Relaxed structures: ScIn3O6

In ScIn3O6, one In atom in 12 (site 3 of 3) was replaced by Zn, Cd or Pb. All runs used one cell of 40 atoms, in which the atoms and the lattice relaxed.

Zn substituting for In (site 3 of 3) in ScIn3O6 (R3), 1 in 12, spin-polarized, relaxed in LDA (VASP):
{"group": "R3", "cell": {"a": 10.792, "c": 14.317}, "sites": [["In", "3a", 0, 0, 0.1438], ["In", "3a", 0, 0, 0.3587], ["In", "9b", 0.1668, 0.3345, 0.1915], ["In", "9b", 0.1673, 0.3356, 0.6905], ["In", "9b", 0.1689, 0.8301, 0.4772], ["O", "9b", 0.0034, 0.8578, 0.7503], ["O", "9b", 0.0178, 0.6803, 0.5842], ["O", "9b", 0.0198, 0.1809, 0.584], ["O", "9b", 0.0223, 0.8354, 0.0823], ["O", "9b", 0.0223, 0.3366, 0.0808], ["O", "9b", 0.155, 0.0069, 0.2497], ["O", "9b", 0.1621, 0.6842, 0.0813], ["O", "9b", 0.1681, 0.4883, 0.5822], ["Sc", "3a", 0, 0, 0.6481], ["Sc", "9b", 0.003, 0.5013, 0.6433], ["Zn", "3a", 0, 0, 0.8572]]}

Cd substituting for In (site 3 of 3) in ScIn3O6 (R3), 1 in 12, spin-polarized, relaxed in LDA (VASP):
{"group": "R3", "cell": {"a": 10.849, "c": 14.379}, "sites": [["Cd", "3a", 0, 0, 0.8613], ["In", "3a", 0, 0, 0.1437], ["In", "3a", 0, 0, 0.3583], ["In", "9b", 0.1662, 0.3342, 0.691], ["In", "9b", 0.1664, 0.3334, 0.192], ["In", "9b", 0.1666, 0.8331, 0.4772], ["O", "9b", 0.0182, 0.1783, 0.5833], ["O", "9b", 0.0184, 0.6793, 0.5831], ["O", "9b", 0.0218, 0.8358, 0.0813], ["O", "9b", 0.0224, 0.3362, 0.0821], ["O", "9b", 0.1501, 0.147, 0.7456], ["O", "9b", 0.153, 0.0055, 0.2502], ["O", "9b", 0.1539, 0.4733, 0.5842], ["O", "9b", 0.1646, 0.686, 0.0818], ["Sc", "3a", 0, 0, 0.6464], ["Sc", "9b", 0.1667, 0.8325, 0.9783]]}

Pb substituting for In (site 3 of 3) in ScIn3O6 (R3), 1 in 12, spin-polarized, relaxed in LDA (VASP):
{"group": "R3", "cell": {"a": 10.891, "c": 14.388}, "sites": [["In", "3a", 0, 0, 0.143], ["In", "3a", 0, 0, 0.3576], ["In", "9b", 0.0003, 0.5, 0.8591], ["In", "9b", 0.0019, 0.5, 0.3585], ["In", "9b", 0.0037, 0.5017, 0.1433], ["O", "9b", 0.0173, 0.1766, 0.5829], ["O", "9b", 0.0194, 0.679, 0.5823], ["O", "9b", 0.021, 0.8357, 0.0798], ["O", "9b", 0.0229, 0.3359, 0.0823], ["O", "9b", 0.1451, 0.4654, 0.5838], ["O", "9b", 0.1516, 0.1458, 0.7461], ["O", "9b", 0.1516, 0.0045, 0.25], ["O", "9b", 0.1662, 0.6871, 0.0818], ["Pb", "3a", 0, 0, 0.8669], ["Sc", "3a", 0, 0, 0.645], ["Sc", "9b", 0.1677, 0.83, 0.9793]]}
